Relaxed structures: Ru2CuAl

In Ru2CuAl, every Ru atom was replaced by Co, Ni or Ir. Each began in the structure of Ru2CuAl, and the atoms and the lattice relaxed within its symmetry.

Ru2CuAl (P4/mmm), relaxed in PBEsol (VASP):
{"group": "P4/mmm", "cell": {"a": 4.143, "c": 2.975}, "sites": [["Al", "1c", 0.5, 0.5, 0], ["Cu", "1a", 0, 0, 0], ["Ru", "2e", 0, 0.5, 0.5]]}

Ru2CuAl (P4/mmm), relaxed in mBEEF (VASP):
{"group": "P4/mmm", "cell": {"a": 4.14, "c": 2.961}, "sites": [["Al", "1c", 0.5, 0.5, 0], ["Cu", "1a", 0, 0, 0], ["Ru", "2e", 0, 0.5, 0.5]]}

Ru2CuAl (P4/mmm), relaxed in vdW-DF-C09 (SIESTA):
{"group": "P4/mmm", "cell": {"a": 4.157, "c": 2.983}, "sites": [["Al", "1c", 0.5, 0.5, 0], ["Cu", "1a", 0, 0, 0], ["Ru", "2e", 0, 0.5, 0.5]]}

Co2CuAl (P4/mmm), spin-polarized, relaxed in PBEsol (VASP):
{"group": "P4/mmm", "cell": {"a": 3.938, "c": 2.84}, "sites": [["Al", "1c", 0.5, 0.5, 0], ["Co", "2e", 0, 0.5, 0.5], ["Cu", "1a", 0, 0, 0]]}

Co2CuAl (P4/mmm), spin-polarized, relaxed in r2SCAN (VASP) (doubtful):
{"group": "P4/mmm", "cell": {"a": 4.078, "c": 2.747}, "sites": [["Al", "1c", 0.5, 0.5, 0], ["Co", "2e", 0, 0.5, 0.5], ["Cu", "1a", 0, 0, 0]]}

Co2CuAl (P4/mmm), spin-polarized, relaxed in mBEEF (VASP) (doubtful):
{"group": "P4/mmm", "cell": {"a": 4.054, "c": 2.74}, "sites": [["Al", "1c", 0.5, 0.5, 0], ["Co", "2e", 0, 0.5, 0.5], ["Cu", "1a", 0, 0, 0]]}

Ni2CuAl (P4/mmm), relaxed in mBEEF (VASP):
{"group": "P4/mmm", "cell": {"a": 3.68, "c": 3.27}, "sites": [["Al", "1c", 0.5, 0.5, 0], ["Cu", "1a", 0, 0, 0], ["Ni", "2e", 0, 0.5, 0.5]]}

Ir2CuAl (P4/mmm), relaxed in mBEEF (VASP):
{"group": "P4/mmm", "cell": {"a": 4.167, "c": 2.94}, "sites": [["Al", "1c", 0.5, 0.5, 0], ["Cu", "1a", 0, 0, 0], ["Ir", "2e", 0, 0.5, 0.5]]}

Ir2CuAl (P4/mmm), relaxed in vdW-DF-C09 (SIESTA):
{"group": "P4/mmm", "cell": {"a": 4.204, "c": 2.974}, "sites": [["Al", "1c", 0.5, 0.5, 0], ["Cu", "1a", 0, 0, 0], ["Ir", "2e", 0, 0.5, 0.5]]}

Co2CuAl (P4/mmm), held on the lattice of Ru2CuAl, spin-polarized, relaxed in PBEsol (VASP):
{"group": "P4/mmm", "cell": {"a": 4.143, "c": 2.975}, "sites": [["Al", "1c", 0.5, 0.5, 0], ["Co", "2e", 0, 0.5, 0.5], ["Cu", "1a", 0, 0, 0]]}

Co2CuAl (P4/mmm), held on the lattice of Ru2CuAl, spin-polarized, relaxed in r2SCAN (VASP) (doubtful):
{"group": "P4/mmm", "cell": {"a": 4.162, "c": 2.98}, "sites": [["Al", "1c", 0.5, 0.5, 0], ["Co", "2e", 0, 0.5, 0.5], ["Cu", "1a", 0, 0, 0]]}

Co2CuAl (P4/mmm), held on the lattice of Ru2CuAl, spin-polarized, relaxed in mBEEF (VASP) (doubtful):
{"group": "P4/mmm", "cell": {"a": 4.139, "c": 2.962}, "sites": [["Al", "1c", 0.5, 0.5, 0], ["Co", "2e", 0, 0.5, 0.5], ["Cu", "1a", 0, 0, 0]]}
